Relaxed structures: KLaHf2O6

The crystal structure of KLaHf2O6 at 8 GPa was changed from Amm2 to Fm-3m or Cm. The composition was held, and the atoms and the lattice relaxed at 8 GPa within each structure's symmetry.

KLaHf2O6 (Fm-3m), at 8 GPa, relaxed in PBEsol (VASP):
{"group": "Fm-3m", "cell": {"a": 8.061}, "sites": [["Hf", "8c", 0.25, 0.25, 0.25], ["K", "4a", 0, 0, 0], ["La", "4b", 0, 0, 0.5], ["O", "24d", 0, 0.25, 0.25]]}
